Computed properties of Lu3AlTe6 (R-3)

Lu3AlTe6 was derived from Sc2Te3 (R-3) by replacing 25% of the Sc by Al in an ordered pattern, then replacing Sc by Lu.

How was it computed?
The geometry is from r2SCAN (VASP, 500 eV cutoff) under symmetry constraints. Single-point runs followed with the hybrid HSE06 (VASP). Values from PBEsol (VASP) follow a separate relaxation.

Computing times, on virtual CPUs of a shared Intel Xeon server
Method | k-points | One run
r2SCAN (VASP) | 6×6×6 | not given
r2SCAN (GPAW) | 6×6×6 | 34 min on 8 CPUs
PBEsol (VASP) | 6×6×6 | not given
LAK (VASP) | 6×6×6 | not given
HSE06 (VASP) | 3×3×3 | not given
HSEsol (VASP) | 3×3×3 | not given
One run is the wall time to compute the 10-atom cell from scratch, at fixed geometry with those k-points, plus any analysis of its bands, orbitals and charges, which differs between methods.

Spin-orbit coupling is left out of the properties listed below, though the crystal holds Te.

Where are the atoms?
The crystal is trigonal (R-3). Its primitive cell in JSON:
{"lattice_angstrom": [[3.6786, 2.1239, 6.7053], [-3.6786, 2.1239, 6.7053], [0.0, -4.2477, 6.7053]], "species": ["Al", "Lu", "Lu", "Lu", "Te", "Te", "Te", "Te", "Te", "Te"], "fractional": [[0.0, 0.0, 0.0], [0.5, 0.5, 0.5], [0.8244, 0.8244, 0.8244], [0.1756, 0.1756, 0.1756], [0.0897, 0.3924, 0.756], [0.9103, 0.6076, 0.244], [0.3924, 0.756, 0.0897], [0.6076, 0.244, 0.9103], [0.756, 0.0897, 0.3924], [0.244, 0.9103, 0.6076]]}

What does the calculation predict?
Method | Band gap (eV) | Formation energy (eV/atom) | Volume per atom (Å³) | Harmonic-mean electron mass (m_e)
r2SCAN | 0.77 | −1.241 | 31.43 | 0.515
HSE06 | 1.04 | n/a | n/a | n/a
PBEsol | 0.21 | −1.024 | 29.76 | n/a

In r2SCAN the gap is indirect; the valence edge is mainly Te p; the conduction edge is mainly Lu d, Al s and Te p.

What is known of its stability?
At 0 K, the machine-learned potential MACE-MPA-0 finds no imaginary vibration in a supercell of 80 atoms.